Relaxed structures from a DFT study of interstitial Ar in In2O3 (Ia-3)

They can include metastable forms and reference structures, such as a clean host or a free molecule. Learned potentials proposed many of the starting structures, and made any amorphous part.

A periodic cell (ArIn32O48), relaxed in r2SCAN:
81
Lattice="0 0 -10.1568 0 10.1568 0 10.1568 0 0" pbc="T T T"
O 3.959 1.458 -9.523
O 6.492 3.758 -9.221
O 1.414 6.486 -9.213
O 8.741 8.844 -9.198
O 9.169 1.458 -8.811
O 3.643 4.103 -8.844
O 6.008 6.522 -8.843
O 4.123 8.739 -8.781
O 6.486 0.948 -8.75
O 0.631 3.964 -8.694
O 8.745 6.117 -8.727
O 1.352 9.171 -8.705
Ar 1.754 1.763 -8.41
In 5.077 2.497 -8.04
In 10.14 7.623 -7.958
In 2.122 5.076 -7.665
In 7.211 5.103 -7.652
In 7.978 -0.001 -7.612
In 2.912 9.877 -7.425
In 9.872 2.741 -7.251
In 5.093 7.57 -7.262
O 4.105 1.32 -6.519
O 5.991 3.613 -6.471
O 3.69 5.991 -6.549
O 6.431 9.165 -6.516
O 8.672 4.238 -6.404
O 0.94 6.491 -6.404
O 9.164 8.723 -6.407
O 1.462 0.638 -6.205
O 1.32 3.644 -6.056
O 8.74 1.382 -6.04
O 6.466 6.393 -6.044
O 3.756 8.674 -5.927
In 2.498 2.122 -5.087
In 7.571 2.899 -5.068
In 5.025 5.025 -5.136
In 2.51 7.211 -5.06
In 7.61 7.931 -5.088
In 5.117 10.143 -5.089
In 10.144 5.074 -5.045
In 10.123 10.124 -5.004
O 6.523 1.318 -4.155
O 3.614 3.69 -4.17
O 8.722 6.421 -4.093
O 1.434 8.745 -4.047
O 4.118 6.466 -3.769
O 3.759 0.94 -3.672
O 0.949 1.412 -3.678
O 9.167 3.647 -3.732
O 6.394 4.117 -3.697
O 6.068 8.721 -3.741
O 1.32 6.008 -3.639
O 8.811 9.163 -3.636
In 5.105 2.509 -2.953
In 0.006 7.611 -2.861
In 7.302 0.005 -2.552
In 2.901 5.094 -2.591
In 7.933 5.074 -2.553
In 2.205 10.138 -2.541
In 0.002 2.55 -2.185
In 5.076 7.608 -2.231
O 4.241 3.756 -1.49
O 8.845 0.965 -1.423
O 6.117 1.433 -1.417
O 1.385 4.121 -1.42
O 6.422 6.067 -1.44
O 9.164 6.526 -1.352
O 3.756 9.162 -1.439
O 0.966 8.739 -1.319
O 1.461 1.35 -0.995
O 8.725 3.755 -0.999
O 3.648 6.429 -0.996
O 6.529 8.809 -0.999
In 2.746 2.907 -0.292
In 0.001 0 -0.007
In 7.623 2.204 -0.024
In 5.075 5.116 -0.018
In 10.125 5.16 -0.04
In 7.612 7.301 0
In 2.552 7.978 -0.006
In 5.161 10.12 -0.038

A periodic cell (ArIn32O48, charge +2, atomic moments summing to 1.8 μB), relaxed in r2SCAN:
81
Lattice="0 0 -10.1568 0 10.1568 0 10.1568 0 0" pbc="T T T"
In 5.066 0.003 -10.145
In 2.556 2.925 -10.133
O 8.73 8.845 -9.29
O 3.682 1.368 -9.232
O 6.499 3.753 -9.233
O 1.419 6.442 -9.215
O 9.148 1.444 -8.906
O 0.941 3.714 -8.863
O 6.417 0.989 -8.775
O 8.785 6.041 -8.791
O 6.018 6.525 -8.841
O 4.102 8.732 -8.827
O 3.726 4.135 -8.738
O 1.324 9.217 -8.729
In 10.129 7.585 -8.062
In 5.072 2.557 -8.015
In 2.956 0.024 -7.685
In 7.228 5.13 -7.672
In 7.915 10.147 -7.7
In 2.17 5.109 -7.646
In 10.081 2.636 -7.383
In 5.041 7.612 -7.29
O 1.542 1.373 -6.844
O 8.788 8.458 -6.622
O 5.968 3.714 -6.493
O 8.766 4.161 -6.547
O 3.706 6.051 -6.532
O 6.383 9.185 -6.519
O 4.194 1.421 -6.423
O 0.928 6.548 -6.435
O 8.685 1.396 -6.156
O 1.398 3.79 -6.064
O 6.44 6.402 -6.055
O 3.624 8.831 -6.049
Ar 0.726 9.459 -5.854
In 7.477 2.997 -5.22
In 2.581 2.239 -5.137
In 5.023 5.083 -5.108
In 10.125 5.073 -5.111
In 2.565 7.209 -5.085
In 5.087 10.155 -5.081
In 7.516 7.872 -5.019
In 9.292 0.853 -4.251
O 6.724 1.275 -4.131
O 3.657 3.734 -4.123
O 8.713 6.357 -4.096
O 9.169 3.44 -3.827
O 1.688 8.633 -3.766
O 3.791 1.008 -3.674
O 1.039 1.471 -3.722
O 6.398 4.098 -3.695
O 1.309 5.971 -3.684
O 4.114 6.474 -3.744
O 5.992 8.72 -3.723
O 8.757 9.107 -3.634
In 5.098 2.554 -2.882
In 0.021 7.57 -2.867
In 7.926 5.046 -2.553
In 2.898 5.081 -2.556
In 2.269 0.068 -2.485
In 7.159 10.045 -2.43
In 5.02 7.593 -2.185
In 0.11 2.676 -2.115
O 8.873 0.98 -1.668
O 6.399 6.035 -1.458
O 6.054 1.414 -1.36
O 4.117 3.653 -1.356
O 1.38 4.185 -1.396
O 9.164 6.496 -1.372
O 3.75 9.209 -1.401
O 0.96 8.754 -1.327
O 1.438 1.386 -0.955
O 8.741 3.752 -1.01
O 3.625 6.424 -0.976
O 6.439 8.771 -0.924
In 7.6 2.229 -0.06
In 0.004 0.03 -0.038
In 5.058 5.093 -0.017
In 10.151 5.127 -0.026
In 7.598 7.253 -0.028
In 2.533 7.976 -0.003

A periodic cell (ArIn32O48, charge +1, atomic moments summing to 0.9 μB), relaxed in r2SCAN:
81
Lattice="0 0 -10.1568 0 10.1568 0 10.1568 0 0" pbc="T T T"
In 2.524 7.988 -10.15
In 2.555 2.918 -10.126
In 5.077 10.155 -10.138
O 8.73 8.848 -9.342
O 3.698 1.37 -9.234
O 6.499 3.752 -9.228
O 1.408 6.453 -9.205
O 9.142 1.437 -8.901
O 0.937 3.725 -8.867
O 6.432 0.973 -8.767
O 8.782 6.032 -8.809
O 6.012 6.534 -8.839
O 4.097 8.741 -8.821
O 3.726 4.133 -8.734
O 1.326 9.231 -8.719
In 5.085 2.546 -8.007
In 10.113 7.6 -8.035
In 2.944 0.04 -7.675
In 7.231 5.147 -7.668
In 7.911 10.072 -7.678
In 2.17 5.117 -7.643
In 10.077 2.628 -7.388
In 5.044 7.638 -7.273
O 1.573 1.448 -6.9
O 8.765 8.394 -6.696
O 8.761 4.156 -6.55
O 5.982 3.711 -6.488
O 3.711 6.056 -6.529
O 6.315 9.225 -6.498
O 4.206 1.434 -6.413
O 0.943 6.533 -6.431
O 8.678 1.39 -6.157
O 1.394 3.813 -6.055
O 6.433 6.4 -6.051
O 3.592 8.835 -6.053
Ar 0.771 9.483 -5.825
In 2.577 2.24 -5.157
In 7.483 2.984 -5.203
In 5.027 5.084 -5.109
In 10.11 5.086 -5.115
In 2.558 7.216 -5.078
In 7.552 7.909 -5.092
In 5.069 10.147 -5.072
In 9.316 0.828 -4.284
O 6.707 1.281 -4.122
O 3.657 3.726 -4.13
O 8.706 6.37 -4.105
O 9.169 3.453 -3.828
O 3.782 1.005 -3.663
O 1.037 1.473 -3.727
O 6.395 4.099 -3.69
O 1.302 5.936 -3.682
O 4.113 6.46 -3.741
O 1.744 8.571 -3.698
O 6.01 8.707 -3.721
O 8.773 9.113 -3.633
In 5.098 2.546 -2.884
In 0.046 7.577 -2.868
In 2.895 5.072 -2.559
In 7.93 5.056 -2.564
In 2.256 0.043 -2.491
In 7.169 10.055 -2.443
In 5.017 7.595 -2.194
In 0.089 2.666 -2.125
O 8.87 0.984 -1.662
O 6.399 6.034 -1.455
O 6.053 1.414 -1.355
O 4.116 3.653 -1.355
O 1.374 4.171 -1.398
O 9.172 6.495 -1.386
O 3.752 9.211 -1.39
O 0.939 8.756 -1.284
O 1.44 1.389 -0.962
O 8.733 3.754 -1.01
O 3.621 6.427 -0.974
O 6.441 8.774 -0.938
In 7.604 2.218 -0.053
In 0 0.036 -0.031
In 5.058 5.095 -0.013
In 10.15 5.132 -0.03
In 7.603 7.256 -0.034

A periodic cell (ArIn32O48, charge +3, atomic moments summing to 2.6 μB), relaxed in r2SCAN:
81
Lattice="0 0 -10.1568 0 10.1568 0 10.1568 0 0" pbc="T T T"
In 5.071 0.007 -10.138
In 2.559 2.935 -10.135
In 2.552 7.975 -10.148
O 8.745 8.847 -9.294
O 3.677 1.374 -9.227
O 6.5 3.756 -9.233
O 1.412 6.459 -9.217
O 9.144 1.447 -8.935
O 0.94 3.725 -8.867
O 6.41 0.998 -8.772
O 8.779 6.04 -8.792
O 6.013 6.527 -8.842
O 4.103 8.739 -8.812
O 3.727 4.14 -8.741
O 1.316 9.238 -8.728
In 10.116 7.578 -8.071
In 5.069 2.565 -8.017
In 2.962 0.033 -7.69
In 7.918 0.015 -7.724
In 2.178 5.121 -7.671
In 7.219 5.133 -7.674
In 10.03 2.66 -7.423
In 5.035 7.596 -7.294
O 1.512 1.419 -6.821
O 8.731 8.454 -6.621
O 5.964 3.711 -6.492
O 8.762 4.169 -6.546
O 3.695 6.05 -6.529
O 6.409 9.165 -6.536
O 4.181 1.41 -6.421
O 0.912 6.534 -6.429
O 8.697 1.391 -6.17
O 1.42 3.75 -6.101
O 6.428 6.4 -6.053
O 3.625 8.836 -6.029
Ar 0.743 9.419 -5.851
In 7.475 2.992 -5.227
In 5.106 0.003 -5.078
In 2.608 2.239 -5.099
In 10.121 5.049 -5.107
In 5.023 5.08 -5.104
In 2.578 7.194 -5.076
In 7.496 7.841 -4.986
In 9.285 0.861 -4.244
O 6.744 1.263 -4.139
O 3.656 3.744 -4.112
O 8.708 6.332 -4.098
O 9.181 3.42 -3.842
O 3.821 1.013 -3.667
O 1.054 1.458 -3.722
O 6.402 4.091 -3.699
O 1.306 5.977 -3.7
O 4.115 6.476 -3.737
O 1.7 8.649 -3.699
O 5.986 8.722 -3.72
O 8.762 9.094 -3.647
In 5.113 2.565 -2.87
In 10.141 7.545 -2.871
In 2.31 0.124 -2.454
In 7.915 5.037 -2.547
In 2.899 5.087 -2.547
In 7.162 10.039 -2.428
In 5.021 7.594 -2.176
In 0.114 2.68 -2.119
O 8.887 0.971 -1.694
O 6.397 6.035 -1.459
O 6.06 1.411 -1.362
O 4.117 3.655 -1.354
O 1.378 4.19 -1.399
O 9.154 6.496 -1.367
O 0.986 8.738 -1.363
O 3.752 9.213 -1.388
O 8.742 3.749 -1.018
O 3.626 6.427 -0.971
O 1.433 1.391 -0.944
O 6.44 8.774 -0.919
In 10.153 0.033 -0.06
In 7.589 2.239 -0.072
In 5.061 5.093 -0.02
In 10.146 5.13 -0.03
In 7.589 7.252 -0.025

A periodic cell (ArIn32O48, charge +1, atomic moments summing to 0.9 μB), relaxed in r2SCAN:
81
Lattice="0 0 -10.1568 0 10.1568 0 10.1568 0 0" pbc="T T T"
In 2.56 2.841 -10.142
In 0.122 5.148 -10.133
In 5.089 5.053 -10.147
In 7.639 7.235 -10.141
In 2.556 7.927 -10.141
In 0.021 10.084 -10.135
In 5.055 10.06 -10.091
In 7.84 2.11 -9.781
O 3.661 1.3 -9.156
O 6.552 3.693 -9.156
O 8.733 8.777 -9.163
O 1.476 6.415 -9.142
O 1.02 3.626 -8.768
O 6.063 6.466 -8.824
O 4.104 8.688 -8.79
O 6.458 0.911 -8.705
O 3.763 4.083 -8.738
O 8.855 6.045 -8.723
O 1.359 9.144 -8.713
O 9.352 1.263 -8.646
In 5.079 2.508 -7.956
In 0.017 7.604 -7.913
In 2.224 5.05 -7.601
In 7.306 5.076 -7.604
In 2.867 10.131 -7.589
In 7.998 10.094 -7.544
In 5.092 7.594 -7.279
In 0.036 2.537 -7.203
O 1.33 0.933 -6.459
O 6.044 3.645 -6.466
O 8.841 4.102 -6.465
O 3.733 6.053 -6.527
O 6.408 9.187 -6.502
O 4.105 1.41 -6.414
O 0.992 6.476 -6.407
O 9.21 8.727 -6.375
O 6.518 6.438 -6.073
O 8.708 1.354 -5.983
O 1.445 3.726 -6.019
O 3.66 8.792 -6.049
In 5.035 5.084 -5.159
In 2.504 2.148 -5.087
In 7.586 2.915 -5.07
In 0.046 5.059 -5.058
In 2.533 7.282 -5.075
In 7.597 7.996 -5.091
In 5.068 10.132 -5.092
In 10.13 0.013 -5.027
O 8.826 6.52 -4.233
O 6.444 1.383 -4.088
O 3.613 3.716 -4.144
O 1.411 8.822 -4.102
O 6.411 4.279 -3.848
O 4.096 6.495 -3.752
O 3.64 0.871 -3.725
O 0.925 1.44 -3.692
O 6.038 8.721 -3.736
O 9.15 3.735 -3.611
O 1.353 6.043 -3.633
O 8.793 9.206 -3.602
In 4.873 2.433 -2.982
In 0.028 7.631 -2.894
In 7.918 5.35 -2.774
In 2.907 5.071 -2.546
In 2.169 10.123 -2.512
In 7.234 10.134 -2.505
In 5.052 7.604 -2.203
In 0.017 2.537 -2.128
Ar 6.978 3.206 -1.684
O 5.72 1.133 -1.459
O 4.127 3.611 -1.361
O 1.405 4.103 -1.406
O 6.429 6.05 -1.446
O 9.187 6.449 -1.387
O 3.701 9.132 -1.411
O 8.732 0.961 -1.294
O 0.961 8.68 -1.316
O 3.67 6.382 -0.958
O 1.421 1.297 -0.941
O 6.496 8.755 -0.941
O 9.086 3.576 -0.555

A periodic cell (ArIn64O96), relaxed in r2SCAN:
161
Lattice="-10.1568 -10.1568 0 -10.1568 0 -10.1568 0 -10.1568 -10.1568" pbc="T T T"
O -11.571 -11.484 -19.338
O -16.676 -16.207 -18.986
O -14.258 -13.792 -18.968
Ar -18.56 -18.548 -18.558
In -13.053 -15.247 -17.785
In -12.365 -10.158 -17.766
In -15.258 -12.708 -17.435
O -16.206 -18.984 -16.674
O -16.615 -14.3 -16.699
O -13.909 -11.141 -16.67
O -14.299 -16.699 -16.615
O -11.166 -11.588 -16.567
O -8.694 -9.526 -16.358
O -18.986 -16.674 -16.205
O -13.845 -13.922 -16.212
O -11.586 -8.777 -16.195
In -12.708 -17.436 -15.258
In -15.277 -15.278 -15.278
In -17.785 -13.054 -15.247
In -12.723 -12.385 -15.245
In -10.203 -10.19 -15.159
In -7.66 -8.035 -15.234
In -10.147 -5.07 -15.183
O -13.792 -18.968 -14.258
O -16.698 -16.615 -14.299
O -11.591 -13.907 -14.276
O -13.803 -8.836 -14.309
O -8.73 -11.557 -14.202
O -11.139 -16.67 -13.909
O -16.212 -13.846 -13.923
O -14.276 -11.591 -13.907
O -11.127 -6.5 -13.863
O -13.922 -16.212 -13.845
O -18.969 -14.258 -13.791
O -8.836 -14.309 -13.803
O -11.522 -11.165 -13.798
O -6.405 -9.207 -13.823
O -9.215 -8.747 -13.823
In -15.247 -17.785 -13.053
In -10.155 -12.711 -13.026
In -17.435 -15.258 -12.708
In -12.385 -15.245 -12.723
In -13.026 -10.155 -12.711
In -7.962 -10.163 -12.687
In -2.867 -10.152 -12.683
In -12.349 -5.069 -12.674
In -10.157 -17.766 -12.365
In -15.245 -12.724 -12.386
In -5.069 -12.675 -12.349
In -10.154 -7.614 -12.32
O -11.484 -19.338 -11.571
O -8.775 -16.197 -11.583
O -13.907 -14.277 -11.591
O -16.567 -11.167 -11.589
O -6.408 -11.107 -11.578
O -11.481 -9.196 -11.58
O -14.203 -8.73 -11.558
O -8.813 -6.042 -11.57
O -11.165 -13.798 -11.522
O -19.338 -11.571 -11.484
O -9.196 -11.579 -11.481
O -4.104 -8.722 -11.503
O -6.052 -6.515 -11.515
O -11.11 -3.643 -11.479
O -11.588 -16.567 -11.166
O -13.798 -11.522 -11.165
O -16.67 -13.91 -11.14
O -6.5 -13.864 -11.127
O -3.642 -11.479 -11.11
O -8.714 -8.817 -11.1
O -11.578 -6.409 -11.107
In -10.191 -15.158 -10.203
In -12.712 -13.026 -10.155
In -17.766 -12.365 -10.158
In -7.614 -12.32 -10.154
In -15.158 -10.204 -10.191
In -5.072 -10.144 -10.151
In -12.688 -7.962 -10.163
In -2.543 -7.946 -10.168
In -5.09 -5.089 -10.175
In -12.683 -2.866 -10.152
In -5.071 -15.183 -10.146
In -10.148 -10.148 -10.148
In -7.618 -7.274 -10.15
In -10.151 -5.072 -10.144
O -16.358 -8.696 -9.525
O -8.747 -13.822 -9.214
O -11.58 -11.48 -9.196
O -6.496 -8.809 -9.184
O -13.823 -6.404 -9.208
O -3.652 -6.41 -9.191
O -8.727 -3.739 -9.177
O -14.311 -13.803 -8.836
O -16.196 -11.585 -8.777
O -6.041 -11.57 -8.813
O -11.1 -8.714 -8.818
O -1.01 -8.718 -8.805
O -9.184 -6.495 -8.809
O -9.535 -16.35 -8.687
O -11.559 -14.2 -8.73
O -8.817 -11.1 -8.714
O -13.823 -9.214 -8.748
O -3.74 -9.177 -8.727
O -6.418 -6.048 -8.741
O -11.503 -4.104 -8.722
O -8.805 -1.008 -8.719
In -10.163 -12.687 -7.962
In -15.233 -7.659 -8.034
In -5.083 -7.616 -7.959
In -10.168 -2.542 -7.946
In -8.036 -15.233 -7.659
In -12.32 -10.154 -7.614
In -7.274 -10.15 -7.618
In -7.96 -5.083 -7.616
In -2.929 -5.04 -7.632
In -7.25 -0.285 -7.416
In -10.15 -7.618 -7.275
In -0.291 -7.413 -7.248
In -5.039 -2.568 -7.247
O -13.864 -11.127 -6.5
O -8.809 -9.184 -6.495
O -11.515 -6.052 -6.514
O -6.427 -4.13 -6.502
O -9.208 -13.822 -6.404
O -11.107 -11.578 -6.408
O -6.048 -8.742 -6.418
O -4.131 -6.502 -6.426
O -1.468 -5.906 -6.378
O -9.192 -3.652 -6.41
O -6.515 -11.516 -6.052
O -11.57 -8.814 -6.042
O -8.741 -6.418 -6.048
O -3.655 -3.733 -6.028
O -6.382 -1.464 -5.909
In -12.675 -12.349 -5.069
In -10.145 -10.151 -5.072
In -5.089 -10.176 -5.09
In -15.184 -10.146 -5.071
In -7.617 -7.959 -5.083
In -10.175 -5.09 -5.089
In -5.084 -5.083 -5.083
In -2.57 -7.246 -5.037
In -7.633 -2.928 -5.041
O -8.722 -11.503 -4.104
O -6.503 -6.426 -4.13
O -1.42 -3.721 -4.076
O -6.41 -9.192 -3.652
O -9.178 -8.727 -3.74
O -3.734 -6.028 -3.654
O -6.029 -3.654 -3.734
O -4.077 -1.419 -3.722
O -11.479 -11.11 -3.642
In -10.153 -12.683 -2.866
In -5.04 -7.633 -2.929
In -7.247 -5.038 -2.568
In -7.946 -10.169 -2.544
O -5.905 -6.379 -1.466
O -3.722 -4.077 -1.419
O -8.717 -8.806 -1.01
In -7.409 -7.254 -0.292
In -0.004 -0.003 -0.003

A periodic cell (ArIn64O96, charge +2, atomic moments summing to 1.8 μB), relaxed in r2SCAN:
161
Lattice="-10.1568 -10.1568 0 -10.1568 0 -10.1568 0 -10.1568 -10.1568" pbc="T T T"
O -11.557 -11.497 -19.402
O -14.259 -13.816 -18.972
O -16.576 -16.21 -18.891
In -13.041 -15.238 -17.776
In -12.38 -10.188 -17.831
In -10.215 -7.53 -17.513
In -15.252 -12.721 -17.437
O -8.612 -8.8 -16.978
O -11.51 -11.883 -16.759
O -16.589 -14.273 -16.66
O -13.921 -11.129 -16.653
O -16.132 -18.913 -16.574
O -14.258 -16.668 -16.588
O -11.624 -8.772 -16.273
O -18.9 -16.532 -16.197
O -13.853 -13.924 -16.199
Ar -9.418 -10.89 -15.986
In -12.691 -17.454 -15.252
In -7.565 -7.931 -15.281
In -15.249 -15.263 -15.248
In -17.778 -13.048 -15.239
In -12.787 -12.444 -15.161
In -15.224 -10.158 -15.234
In -11.001 -9.32 -14.394
O -13.788 -18.993 -14.266
O -16.658 -16.582 -14.267
O -13.609 -8.874 -14.27
O -11.57 -13.908 -14.244
O -11.124 -16.685 -13.913
O -16.206 -13.822 -13.901
O -8.435 -11.691 -13.889
O -14.304 -11.594 -13.863
O -9.122 -8.687 -13.855
O -11.123 -6.693 -13.95
O -13.893 -16.217 -13.827
O -18.978 -14.293 -13.809
O -8.817 -14.337 -13.833
O -11.542 -11.199 -13.762
O -6.412 -9.168 -13.824
In -15.208 -17.782 -13.04
In -10.114 -12.753 -13.008
In -12.353 -15.267 -12.701
In -17.406 -15.233 -12.707
In -2.861 -10.173 -12.7
In -12.359 -5.099 -12.697
In -13.147 -10.261 -12.576
In -7.878 -10.097 -12.613
In -10.139 -17.78 -12.372
In -5.077 -12.699 -12.35
In -15.269 -12.738 -12.332
In -10.053 -7.5 -12.247
O -11.44 -9.191 -11.775
O -11.477 -19.347 -11.602
O -8.803 -16.212 -11.589
O -13.887 -14.278 -11.589
O -16.567 -11.127 -11.583
O -11.126 -13.814 -11.501
O -19.33 -11.588 -11.501
O -9.188 -11.571 -11.461
O -6.389 -11.122 -11.54
O -14.252 -8.744 -11.498
O -4.098 -8.748 -11.499
O -6.035 -6.512 -11.504
O -8.769 -5.991 -11.538
O -11.121 -3.676 -11.515
O -11.564 -16.578 -11.137
O -16.667 -13.908 -11.117
O -6.498 -13.895 -11.13
O -13.855 -11.546 -11.069
O -3.643 -11.51 -11.131
O -8.717 -8.785 -11.094
O -11.569 -6.42 -11.139
In -7.615 -17.428 -10.154
In -15.226 -15.244 -10.166
In -10.142 -15.221 -10.181
In -5.079 -15.234 -10.155
In -12.685 -13.065 -10.152
In -17.776 -12.354 -10.162
In -10.152 -10.154 -10.164
In -12.693 -7.954 -10.178
In -2.532 -7.96 -10.185
In -12.699 -2.894 -10.176
In -7.595 -12.357 -10.139
In -15.243 -10.16 -10.143
In -5.053 -10.169 -10.145
In -7.577 -7.255 -10.125
In -10.154 -5.066 -10.148
O -8.729 -13.878 -9.194
O -11.579 -11.49 -9.22
O -16.616 -8.8 -9.218
O -6.493 -8.822 -9.184
O -13.8 -6.42 -9.207
O -3.645 -6.425 -9.199
O -8.717 -3.751 -9.195
O -11.126 -8.728 -8.88
O -9.192 -16.613 -8.844
O -14.276 -13.804 -8.828
O -16.196 -11.597 -8.828
O -6.037 -11.583 -8.802
O -13.873 -9.192 -8.757
O -0.988 -8.742 -8.825
O -9.187 -6.504 -8.825
O -11.513 -4.137 -8.77
O -11.49 -14.261 -8.741
O -8.81 -11.114 -8.735
O -3.734 -9.186 -8.734
O -6.407 -6.038 -8.726
O -8.812 -0.974 -8.711
In -10.15 -12.688 -7.971
In -15.213 -7.614 -7.973
In -5.081 -7.625 -7.986
In -10.165 -2.6 -8.039
In -17.352 -10.145 -7.678
In -2.901 -5.044 -7.658
In -7.957 -15.216 -7.637
In -12.352 -10.169 -7.633
In -7.261 -10.162 -7.612
In -7.961 -5.084 -7.615
In -10.148 -7.628 -7.294
In -5.074 -2.537 -7.274
O -13.889 -11.141 -6.512
O -8.799 -9.187 -6.511
O -4.165 -6.458 -6.465
O -11.494 -6.059 -6.523
O -1.37 -6.01 -6.517
O -6.411 -4.117 -6.515
O -9.196 -13.808 -6.422
O -11.126 -11.59 -6.432
O -6.012 -8.735 -6.412
O -9.191 -3.629 -6.421
O -11.565 -8.828 -6.084
O -8.723 -6.423 -6.062
O -6.492 -11.502 -6.037
O -3.655 -3.746 -6.047
O -6.525 -1.345 -6.05
In -2.654 -7.162 -5.182
In -12.686 -12.372 -5.086
In -10.144 -10.167 -5.089
In -7.599 -7.961 -5.09
In -10.164 -5.098 -5.097
In -5.093 -5.069 -5.081
In 0 -5.08 -5.08
In -7.561 -2.957 -5.066
In -5.061 -0.02 -5.071
O -8.72 -11.508 -4.109
O -6.478 -6.439 -4.113
O -1.43 -3.8 -4.106
O -11.485 -11.162 -3.669
O -9.148 -8.746 -3.748
O -3.737 -6.061 -3.665
O -6.02 -3.694 -3.721
O -4.099 -1.444 -3.74
O -6.35 -9.185 -3.648
In -10.144 -12.709 -2.881
In -5.055 -7.618 -2.874
In -7.939 -10.163 -2.547
In -7.262 -5.101 -2.534
O -3.736 -4.128 -1.433
O -6.027 -6.513 -1.34
O -8.711 -8.818 -0.977
In -10.135 -10.148 -0.015

A periodic cell (ArIn64O96, charge +1, atomic moments summing to 0.9 μB), relaxed in r2SCAN:
161
Lattice="-10.1568 -10.1568 0 -10.1568 0 -10.1568 0 -10.1568 -10.1568" pbc="T T T"
O -11.584 -11.476 -19.343
O -14.251 -13.824 -18.997
O -16.549 -16.205 -18.91
In -13.008 -15.213 -17.773
In -12.358 -10.13 -17.773
In -15.228 -12.708 -17.451
In -10.158 -7.607 -17.429
O -16.553 -14.281 -16.674
O -13.892 -11.126 -16.68
O -16.213 -18.874 -16.561
O -14.255 -16.657 -16.564
O -11.132 -11.548 -16.555
O -8.834 -9.175 -16.634
O -18.874 -16.576 -16.207
O -13.793 -13.886 -16.221
O -11.609 -8.782 -16.186
In -17.755 -13.038 -15.251
In -12.701 -17.425 -15.224
In -20.257 -15.249 -15.235
In -15.219 -15.231 -15.239
In -10.168 -15.211 -15.228
In -12.702 -12.335 -15.233
In -10.189 -10.117 -15.208
In -5.099 -10.142 -15.222
In -7.622 -7.951 -15.217
O -13.822 -18.971 -14.264
O -16.649 -16.568 -14.268
O -11.595 -13.871 -14.264
O -8.759 -11.466 -14.263
O -13.874 -8.735 -14.275
O -11.124 -16.641 -13.903
O -16.188 -13.801 -13.911
O -14.277 -11.565 -13.913
O -9.221 -8.687 -13.873
O -13.893 -16.199 -13.802
O -18.947 -14.259 -13.811
O -8.835 -14.244 -13.805
O -11.52 -11.086 -13.774
O -6.439 -9.178 -13.798
O -11.168 -6.393 -13.756
In -15.231 -17.767 -13.035
In -10.179 -12.683 -13.037
In -17.397 -15.226 -12.705
In -12.352 -15.231 -12.694
In -13.096 -10.156 -12.674
In -7.969 -10.151 -12.693
In -2.88 -10.149 -12.696
In -10.154 -17.766 -12.359
In -15.238 -12.694 -12.363
In -5.106 -12.68 -12.373
In -10.142 -7.598 -12.299
Ar -13.34 -6.902 -11.831
O -14.65 -9.027 -11.677
O -11.491 -19.334 -11.581
O -8.806 -16.213 -11.588
O -13.901 -14.267 -11.599
O -16.625 -11.171 -11.587
O -6.425 -11.127 -11.59
O -8.757 -6.016 -11.568
O -11.141 -3.694 -11.571
O -11.123 -13.814 -11.493
O -19.377 -11.594 -11.479
O -9.177 -11.598 -11.503
O -11.61 -9.178 -11.454
O -4.106 -8.732 -11.504
O -6.036 -6.509 -11.496
O -11.571 -16.574 -11.137
O -16.662 -13.895 -11.124
O -6.495 -13.902 -11.134
O -13.83 -11.543 -11.104
O -3.65 -11.496 -11.141
O -8.754 -8.833 -11.117
O -11.18 -6.606 -10.656
In -7.596 -17.443 -10.165
In -15.236 -15.229 -10.166
In -10.145 -15.249 -10.162
In -5.078 -15.227 -10.159
In -12.693 -13.066 -10.156
In -7.601 -12.369 -10.155
In -17.78 -12.344 -10.16
In -10.141 -10.227 -10.166
In -5.072 -10.157 -10.17
In -2.54 -7.95 -10.17
In -7.615 -7.279 -10.161
In -12.687 -2.865 -10.166
In -10.162 -20.292 -10.15
In -15.269 -10.221 -10.11
In -10.046 -4.961 -10.147
In -12.462 -8.028 -9.768
O -8.72 -13.916 -9.202
O -11.577 -11.538 -9.176
O -16.646 -8.818 -9.151
O -6.512 -8.827 -9.21
O -3.65 -6.405 -9.226
O -13.763 -6.442 -9.136
O -8.693 -3.695 -9.149
O -9.161 -16.674 -8.816
O -14.271 -13.805 -8.827
O -16.232 -11.59 -8.797
O -6.024 -11.589 -8.837
O -0.973 -8.711 -8.809
O -9.154 -6.495 -8.777
O -11.484 -14.293 -8.727
O -8.793 -11.169 -8.729
O -13.854 -9.221 -8.717
O -3.738 -9.18 -8.747
O -10.944 -8.901 -8.653
O -6.426 -6.042 -8.739
O -11.468 -4.058 -8.745
O -8.821 -0.945 -8.728
In -10.14 -12.726 -7.957
In -5.081 -7.62 -7.998
In -15.235 -7.613 -7.938
In -10.16 -2.492 -7.933
In -7.938 -15.241 -7.632
In -12.317 -10.223 -7.562
In -7.269 -10.169 -7.638
In -17.456 -10.138 -7.593
In -7.952 -5.069 -7.605
In -2.882 -5.072 -7.626
In -5.077 -2.522 -7.286
In -10.116 -7.608 -7.208
O -13.919 -11.093 -6.507
O -8.806 -9.209 -6.495
O -6.046 -8.734 -6.456
O -4.129 -6.479 -6.498
O -11.482 -6.048 -6.514
O -1.329 -6.028 -6.468
O -6.446 -4.064 -6.534
O -9.149 -13.816 -6.431
O -11.101 -11.594 -6.41
O -9.2 -3.64 -6.414
O -6.502 -11.514 -6.083
O -3.659 -3.69 -6.087
O -11.587 -8.809 -6.008
O -8.722 -6.394 -6.032
O -6.512 -1.325 -6.043
In -5.141 -5.043 -5.173
In -12.718 -12.297 -5.115
In -10.161 -10.152 -5.063
In -5.076 -10.165 -5.128
In -7.649 -7.988 -5.125
In -2.576 -7.218 -5.097
In -7.647 -2.844 -5.073
O -1.318 -3.621 -4.271
O -6.55 -6.424 -4.155
O -8.728 -11.498 -4.122
O -3.739 -5.839 -3.884
O -6.521 -9.282 -3.774
O -6.088 -3.642 -3.76
O -9.211 -8.728 -3.734
O -4.116 -1.428 -3.75
O -11.506 -11.114 -3.649
In -5.301 -7.718 -2.992
In -10.118 -12.668 -2.908
In -2.261 -4.764 -2.817
In -7.288 -5.063 -2.551
In -7.99 -10.175 -2.537
O -3.738 -4.073 -1.462
O -6.045 -6.505 -1.377
O -8.711 -8.825 -0.973
